Relaxed structures: Y2AuGe

In Y2AuGe, every Au atom was replaced by Cu, Rh or Ag. Each began in the structure of Y2AuGe, and the atoms and the lattice relaxed within its symmetry.

Y2AuGe (Amm2), relaxed in r2SCAN+rVV10 (our DFT code):
{"group": "Amm2", "cell": {"a": 4.258, "b": 4.074, "c": 10.827}, "sites": [["Au", "2a", 0, 0, 0.7243], ["Ge", "2b", 0.5, 0, 0.5552], ["Y", "2a", 0, 0, 0.001], ["Y", "2b", 0.5, 0, 0.277]]}

Y2AuGe (Amm2), relaxed in AM05 (SIESTA):
{"group": "Amm2", "cell": {"a": 4.243, "b": 4.007, "c": 10.805}, "sites": [["Au", "2a", 0, 0, 0.7233], ["Ge", "2b", 0.5, 0, 0.5548], ["Y", "2a", 0, 0, 0.0001], ["Y", "2b", 0.5, 0, 0.2793]]}

Y2CuGe (Amm2), relaxed in PBEsol (our DFT code):
{"group": "Amm2", "cell": {"a": 4.086, "b": 4.012, "c": 10.635}, "sites": [["Cu", "2a", 0, 0, 0.7114], ["Ge", "2b", 0.5, 0, 0.5655], ["Y", "2a", 0, 0, 0.0006], ["Y", "2b", 0.5, 0, 0.28]]}

Y2CuGe (Amm2), relaxed in r2SCAN+rVV10 (our DFT code):
{"group": "Amm2", "cell": {"a": 4.118, "b": 4.057, "c": 10.694}, "sites": [["Cu", "2a", 0, 0, 0.7127], ["Ge", "2b", 0.5, 0, 0.5653], ["Y", "2a", 0, 0, 0.0014], ["Y", "2b", 0.5, 0, 0.2782]]}

Y2CuGe (Amm2), relaxed in HSE06 (our DFT code):
{"group": "Amm2", "cell": {"a": 4.147, "b": 4.081, "c": 10.785}, "sites": [["Cu", "2a", 0, 0, 0.7111], ["Ge", "2b", 0.5, 0, 0.5653], ["Y", "2a", 0, 0, 0.0022], ["Y", "2b", 0.5, 0, 0.2789]]}

Y2RhGe (Amm2), relaxed in PBEsol (our DFT code):
{"group": "Amm2", "cell": {"a": 4.069, "b": 4.018, "c": 10.521}, "sites": [["Ge", "2b", 0.5, 0, 0.5646], ["Rh", "2a", 0, 0, 0.718], ["Y", "2a", 0, 0, 0.9974], ["Y", "2b", 0.5, 0, 0.2774]]}

Y2RhGe (Amm2), relaxed in r2SCAN+rVV10 (our DFT code):
{"group": "Amm2", "cell": {"a": 4.09, "b": 4.045, "c": 10.62}, "sites": [["Ge", "2b", 0.5, 0, 0.5644], ["Rh", "2a", 0, 0, 0.7181], ["Y", "2a", 0, 0, 0.9981], ["Y", "2b", 0.5, 0, 0.2769]]}

Y2RhGe (Amm2), relaxed in HSE06 (our DFT code):
{"group": "Amm2", "cell": {"a": 4.114, "b": 4.038, "c": 10.661}, "sites": [["Ge", "2b", 0.5, 0, 0.5651], ["Rh", "2a", 0, 0, 0.7172], ["Y", "2a", 0, 0, 0.9982], ["Y", "2b", 0.5, 0, 0.277]]}

Y2AgGe (Amm2), relaxed in r2SCAN+rVV10 (our DFT code):
{"group": "Amm2", "cell": {"a": 4.276, "b": 4.09, "c": 10.923}, "sites": [["Ag", "2a", 0, 0, 0.7194], ["Ge", "2b", 0.5, 0, 0.5561], ["Y", "2a", 0, 0, 0.0027], ["Y", "2b", 0.5, 0, 0.2793]]}

Y2AgGe (Amm2), relaxed in AM05 (SIESTA):
{"group": "Amm2", "cell": {"a": 4.265, "b": 4.015, "c": 10.913}, "sites": [["Ag", "2a", 0, 0, 0.7182], ["Ge", "2b", 0.5, 0, 0.5561], ["Y", "2a", 0, 0, 0.001], ["Y", "2b", 0.5, 0, 0.2823]]}

Y2RhGe (Amm2), held on the lattice of Y2AuGe, relaxed in r2SCAN (our DFT code):
{"group": "Amm2", "cell": {"a": 4.272, "b": 4.092, "c": 10.87}, "sites": [["Ge", "2b", 0.5, 0, 0.5663], ["Rh", "2a", 0, 0, 0.7134], ["Y", "2a", 0, 0, 0.0022], ["Y", "2b", 0.5, 0, 0.2756]]}

Y2RhGe (Amm2), held on the lattice of Y2AuGe, relaxed in PBEsol (our DFT code):
{"group": "Amm2", "cell": {"a": 4.235, "b": 4.03, "c": 10.782}, "sites": [["Ge", "2b", 0.5, 0, 0.5664], ["Rh", "2a", 0, 0, 0.7133], ["Y", "2a", 0, 0, 0.0014], ["Y", "2b", 0.5, 0, 0.2764]]}

Y2RhGe (Amm2), held on the lattice of Y2AuGe, relaxed in r2SCAN+rVV10 (our DFT code):
{"group": "Amm2", "cell": {"a": 4.257, "b": 4.075, "c": 10.827}, "sites": [["Ge", "2b", 0.5, 0, 0.5659], ["Rh", "2a", 0, 0, 0.714], ["Y", "2a", 0, 0, 0.0016], ["Y", "2b", 0.5, 0, 0.2759]]}

Y2RhGe (Amm2), held on the lattice of Y2AuGe, relaxed in HSE06 (our DFT code):
{"group": "Amm2", "cell": {"a": 4.266, "b": 4.107, "c": 10.877}, "sites": [["Ge", "2b", 0.5, 0, 0.5671], ["Rh", "2a", 0, 0, 0.7126], ["Y", "2a", 0, 0, 0.0022], ["Y", "2b", 0.5, 0, 0.2756]]}
